Relaxed structures: Cu3AsS4

In Cu3AsS4, one As atom in 4 was replaced by Al or Ni. All runs used one cell of 32 atoms, in which the atoms and the lattice relaxed.

Cu3AsS4 (Pmn21), relaxed in r2SCAN+SOC:
{"group": "Pmn2_1", "cell": {"a": 7.373, "b": 6.407, "c": 6.127}, "sites": [["As", "2a", 0, 0.83, 0.4997], ["Cu", "2a", 0, 0.1596, 0.0017], ["Cu", "4b", 0.2495, 0.3285, 0.5064], ["S", "2a", 0, 0.1577, 0.3736], ["S", "2a", 0, 0.8269, 0.8664], ["S", "4b", 0.249, 0.6625, 0.3764]]}

Al substituting for As in Cu3AsS4 (Pmn21), 1 in 4, relaxed in r2SCAN:
32
Lattice="0 6.3929 6.1399 0 -6.3924 6.1395 7.354 0.0002 6.1397" pbc="T T T"
As 0 1.082 3.064
S 0 -1.044 3.833
S 1.847 2.14 3.82
Cu 1.846 -4.277 6.102
As 3.68 -1.074 6.136
Cu 0 -1.003 6.115
Cu 1.83 2.101 6.092
Cu 0 5.34 6.109
S 0 -5.302 6.932
S 5.505 -2.168 6.918
S 1.838 -2.142 6.916
S 3.671 1.041 6.927
S 1.849 4.224 6.918
S 0 1.11 6.955
Cu 3.703 -5.365 9.186
Cu 1.828 -2.098 9.187
Cu 5.511 -2.12 9.184
Cu 3.651 1.028 9.186
Al 0 1.087 9.211
Cu 1.843 4.273 9.184
Cu 5.526 4.294 9.187
S 5.519 -4.242 9.981
S 3.67 -1.089 10.013
S 0 -1.026 9.99
S 5.507 2.14 9.96
S 1.835 2.151 9.981
S 3.684 5.303 10.013
Cu 5.508 -4.276 12.242
Cu 5.524 2.101 12.232
As 3.674 -1.074 12.276
S 5.516 -2.142 13.056
S 3.683 1.041 13.067

Al substituting for As in Cu3AsS4 (Pmn21), 1 in 4, relaxed in PBEsol:
32
Lattice="0 6.3433 6.0963 0 -6.3415 6.0944 7.2998 0.0009 6.0954" pbc="T T T"
As 0 1.072 3.043
S 0 -1.065 3.817
S 1.858 2.136 3.802
Cu 1.818 2.086 6.045
Cu 1.831 -4.242 6.063
As 3.653 -1.061 6.09
Cu 0 -1.004 6.071
Cu 0 5.293 6.074
S 0 -5.267 6.852
S 5.489 -2.164 6.877
S 1.8 -2.137 6.875
S 0 1.096 6.885
S 3.643 1.066 6.885
S 1.81 4.178 6.878
Cu 3.672 -5.318 9.118
Cu 1.817 -2.084 9.118
Cu 5.471 -2.098 9.116
Cu 3.628 1.024 9.119
Al 0 1.075 9.146
Cu 1.829 4.244 9.117
Cu 5.483 4.259 9.119
S 5.463 -4.198 9.916
S 3.643 -1.075 9.908
S 0 -1.04 9.928
S 1.837 2.144 9.917
S 5.442 2.137 9.897
S 3.657 5.268 9.909
Cu 5.482 2.087 12.14
Cu 5.469 -4.241 12.158
As 3.646 -1.06 12.186
S 5.5 -2.136 12.971
S 3.657 1.067 12.981

Al substituting for As in Cu3AsS4 (Pmn21), 1 in 4, relaxed in r2SCAN+SOC:
32
Lattice="0 6.3925 6.1381 0 -6.3909 6.1365 7.3556 0.0008 6.1373" pbc="T T T"
As 0 1.083 3.064
S 0 -1.046 3.831
S 1.849 2.139 3.82
Cu 1.846 -4.275 6.1
As 3.68 -1.074 6.133
Cu 0 -1.002 6.111
Cu 1.83 2.102 6.09
Cu 0 5.341 6.106
S 0 -5.301 6.931
S 5.506 -2.167 6.915
S 1.838 -2.141 6.914
S 3.672 1.043 6.924
S 1.849 4.225 6.916
S 0 1.11 6.953
Cu 3.705 -5.363 9.18
Cu 1.829 -2.099 9.183
Cu 5.512 -2.119 9.179
Cu 3.651 1.028 9.181
Al 0 1.087 9.209
Cu 1.844 4.273 9.18
Cu 5.526 4.293 9.184
S 5.52 -4.241 9.977
S 3.671 -1.088 10.009
S 0 -1.028 9.985
S 5.507 2.14 9.957
S 1.835 2.151 9.978
S 3.685 5.304 10.01
Cu 5.51 -4.274 12.237
Cu 5.526 2.102 12.228
As 3.675 -1.073 12.27
S 5.518 -2.14 13.051
S 3.684 1.044 13.061

Ni substituting for As in Cu3AsS4 (Pmn21), 1 in 4, relaxed in r2SCAN:
32
Lattice="0 6.3467 6.0981 0 -6.3633 6.1154 7.3452 -0.0083 6.1068" pbc="T T T"
As 0 1.054 3.023
S 0 -1.053 3.809
S 1.841 2.137 3.799
Cu 1.859 -4.251 6.033
Cu 0 5.286 6.044
As 3.676 -1.084 6.114
Cu 0 -0.932 6.079
Cu 1.788 2.035 6.053
S 0 -5.271 6.893
S 5.504 -2.173 6.879
S 1.825 -2.128 6.878
S 3.667 1.024 6.891
S 1.841 4.182 6.87
S 0 1.113 7.003
Cu 1.861 4.184 9.143
Cu 3.704 -5.317 9.175
Cu 5.484 -2.171 9.152
Cu 1.765 -2.079 9.16
Cu 3.641 1.038 9.167
Ni 0 1.086 9.168
Cu 5.58 4.276 9.151
S 5.561 -4.28 9.904
S 0 -0.934 9.926
S 1.784 2.075 9.896
S 5.504 2.129 9.906
S 3.685 5.248 9.949
S 3.66 -1.107 9.958
Cu 5.486 -4.26 12.14
As 3.669 -1.093 12.221
Cu 5.557 2.026 12.16
S 5.52 -2.137 12.984
S 3.678 1.015 12.998

Ni substituting for As in Cu3AsS4 (Pmn21), 1 in 4, relaxed in PBEsol:
32
Lattice="0 6.2972 6.0528 0 -6.3135 6.0698 7.2894 -0.0082 6.0613" pbc="T T T"
As 0 1.041 3
S 0 -1.082 3.795
S 1.852 2.131 3.787
Cu 1.843 -4.214 5.994
Cu 0 -0.932 6.033
Cu 1.777 2.017 6.013
Cu 0 5.242 6.002
As 3.65 -1.072 6.067
S 0 -5.236 6.807
S 5.492 -2.172 6.835
S 1.782 -2.121 6.835
S 3.64 1.054 6.849
S 1.797 4.133 6.827
S 0 1.096 6.957
Cu 3.674 -5.274 9.104
Cu 1.759 -2.07 9.088
Cu 5.446 -2.145 9.079
Cu 3.616 1.032 9.096
Ni 0 1.071 9.109
Cu 1.844 4.161 9.071
Cu 5.53 4.235 9.079
S 5.518 -4.243 9.832
S 3.629 -1.092 9.844
S 1.771 2.063 9.823
S 5.438 2.123 9.848
S 3.66 5.213 9.836
S 0 -0.94 9.851
Cu 5.447 -4.222 12.055
As 3.64 -1.08 12.129
Cu 5.513 2.009 12.074
S 5.508 -2.129 12.897
S 3.649 1.046 12.91

Ni substituting for As in Cu3AsS4 (Pmn21), 1 in 4, relaxed in r2SCAN+SOC:
32
Lattice="0 6.3414 6.092 0 -6.3654 6.117 7.3507 -0.012 6.1045" pbc="T T T"
As 0 1.05 3.021
S 0 -1.057 3.811
S 1.842 2.132 3.797
Cu 1.858 -4.252 6.03
Cu 0 5.28 6.041
As 3.678 -1.087 6.113
Cu 0 -0.931 6.081
Cu 1.79 2.031 6.051
S 0 -5.272 6.891
S 5.507 -2.175 6.878
S 1.825 -2.13 6.877
S 3.671 1.023 6.885
S 1.844 4.179 6.866
S 0 1.117 7.003
Cu 1.862 4.176 9.138
Cu 5.584 4.267 9.147
Cu 3.705 -5.323 9.173
Cu 5.489 -2.178 9.151
Cu 1.767 -2.086 9.16
Cu 3.646 1.03 9.16
Ni 0 1.077 9.168
S 5.562 -4.289 9.898
S 0 -0.944 9.926
S 1.788 2.064 9.886
S 5.508 2.12 9.902
S 3.688 5.239 9.942
S 3.663 -1.114 9.954
Cu 5.492 -4.264 12.135
As 3.673 -1.099 12.218
Cu 5.561 2.019 12.155
S 5.526 -2.142 12.981
S 3.68 1.011 12.99
